Relaxed structures: Ta3Nb2N5

In Ta3Nb2N5, every Nb atom was replaced by V, Hf or W. Each began in the structure of Ta3Nb2N5, and the atoms and the lattice relaxed within its symmetry.

Ta3Nb2N5 (Amm2), relaxed in LDA (our DFT code):
{"group": "Amm2", "cell": {"a": 2.847, "b": 2.912, "c": 25.221}, "sites": [["N", "2a", 0, 0, 0.0659], ["N", "2a", 0, 0, 0.2659], ["N", "2a", 0, 0, 0.4667], ["N", "2a", 0, 0, 0.6674], ["N", "2a", 0, 0, 0.8675], ["Nb", "2b", 0.5, 0, 0.5998], ["Nb", "2b", 0.5, 0, 0.7999], ["Ta", "2b", 0.5, 0, 0.0001], ["Ta", "2b", 0.5, 0, 0.2001], ["Ta", "2b", 0.5, 0, 0.4001]]}

Ta3V2N5 (Amm2), relaxed in PBEsol (VASP):
{"group": "Amm2", "cell": {"a": 2.789, "b": 2.864, "c": 24.58}, "sites": [["N", "2a", 0, 0, 0.0698], ["N", "2a", 0, 0, 0.2676], ["N", "2a", 0, 0, 0.4669], ["N", "2a", 0, 0, 0.6655], ["N", "2a", 0, 0, 0.8633], ["Ta", "2b", 0.5, 0, 0.0027], ["Ta", "2b", 0.5, 0, 0.2004], ["Ta", "2b", 0.5, 0, 0.3977], ["V", "2b", 0.5, 0, 0.6009], ["V", "2b", 0.5, 0, 0.7986]]}

Ta3V2N5 (Amm2), relaxed in LDA (our DFT code):
{"group": "Amm2", "cell": {"a": 2.766, "b": 2.842, "c": 24.405}, "sites": [["N", "2a", 0, 0, 0.07], ["N", "2a", 0, 0, 0.2676], ["N", "2a", 0, 0, 0.4669], ["N", "2a", 0, 0, 0.6654], ["N", "2a", 0, 0, 0.8631], ["Ta", "2b", 0.5, 0, 0.0027], ["Ta", "2b", 0.5, 0, 0.2004], ["Ta", "2b", 0.5, 0, 0.3976], ["V", "2b", 0.5, 0, 0.6009], ["V", "2b", 0.5, 0, 0.7986]]}

Ta3Hf2N5 (Amm2), relaxed in PBEsol (VASP):
{"group": "Amm2", "cell": {"a": 2.873, "b": 2.971, "c": 25.803}, "sites": [["Hf", "2b", 0.5, 0, 0.5989], ["Hf", "2b", 0.5, 0, 0.8], ["N", "2a", 0, 0, 0.0641], ["N", "2a", 0, 0, 0.2656], ["N", "2a", 0, 0, 0.4667], ["N", "2a", 0, 0, 0.6674], ["N", "2a", 0, 0, 0.869], ["Ta", "2b", 0.5, 0, 0.2008], ["Ta", "2b", 0.5, 0, 0.4017], ["Ta", "2b", 0.5, 0, 0.9993]]}

Ta3Hf2N5 (Amm2), relaxed in LDA (our DFT code):
{"group": "Amm2", "cell": {"a": 2.853, "b": 2.951, "c": 25.645}, "sites": [["Hf", "2b", 0.5, 0, 0.5989], ["Hf", "2b", 0.5, 0, 0.8001], ["N", "2a", 0, 0, 0.0638], ["N", "2a", 0, 0, 0.2653], ["N", "2a", 0, 0, 0.4666], ["N", "2a", 0, 0, 0.6677], ["N", "2a", 0, 0, 0.8693], ["Ta", "2b", 0.5, 0, 0.2007], ["Ta", "2b", 0.5, 0, 0.4017], ["Ta", "2b", 0.5, 0, 0.9993]]}

Ta3W2N5 (Amm2), relaxed in LDA (our DFT code):
{"group": "Amm2", "cell": {"a": 2.843, "b": 2.878, "c": 24.929}, "sites": [["N", "2a", 0, 0, 0.068], ["N", "2a", 0, 0, 0.2669], ["N", "2a", 0, 0, 0.4665], ["N", "2a", 0, 0, 0.6664], ["N", "2a", 0, 0, 0.8659], ["Ta", "2b", 0.5, 0, 0.0011], ["Ta", "2b", 0.5, 0, 0.2001], ["Ta", "2b", 0.5, 0, 0.399], ["W", "2b", 0.5, 0, 0.5999], ["W", "2b", 0.5, 0, 0.7997]]}

Ta3W2N5 (Amm2), held on the lattice of Ta3Nb2N5, relaxed in r2SCAN (our DFT code):
{"group": "Amm2", "cell": {"a": 2.881, "b": 2.943, "c": 25.499}, "sites": [["N", "2a", 0, 0, 0.0679], ["N", "2a", 0, 0, 0.2667], ["N", "2a", 0, 0, 0.4666], ["N", "2a", 0, 0, 0.6665], ["N", "2a", 0, 0, 0.866], ["Ta", "2b", 0.5, 0, 0.0011], ["Ta", "2b", 0.5, 0, 0.2001], ["Ta", "2b", 0.5, 0, 0.399], ["W", "2b", 0.5, 0, 0.5998], ["W", "2b", 0.5, 0, 0.7996]]}

Ta3W2N5 (Amm2), held on the lattice of Ta3Nb2N5, relaxed in PBEsol (VASP):
{"group": "Amm2", "cell": {"a": 2.867, "b": 2.929, "c": 25.372}, "sites": [["N", "2a", 0, 0, 0.0679], ["N", "2a", 0, 0, 0.2668], ["N", "2a", 0, 0, 0.4665], ["N", "2a", 0, 0, 0.6665], ["N", "2a", 0, 0, 0.866], ["Ta", "2b", 0.5, 0, 0.0011], ["Ta", "2b", 0.5, 0, 0.2001], ["Ta", "2b", 0.5, 0, 0.399], ["W", "2b", 0.5, 0, 0.5999], ["W", "2b", 0.5, 0, 0.7997]]}

Ta3W2N5 (Amm2), held on the lattice of Ta3Nb2N5, relaxed in LDA (our DFT code):
{"group": "Amm2", "cell": {"a": 2.847, "b": 2.912, "c": 25.221}, "sites": [["N", "2a", 0, 0, 0.0679], ["N", "2a", 0, 0, 0.2668], ["N", "2a", 0, 0, 0.4665], ["N", "2a", 0, 0, 0.6664], ["N", "2a", 0, 0, 0.8659], ["Ta", "2b", 0.5, 0, 0.0011], ["Ta", "2b", 0.5, 0, 0.2001], ["Ta", "2b", 0.5, 0, 0.399], ["W", "2b", 0.5, 0, 0.5999], ["W", "2b", 0.5, 0, 0.7997]]}
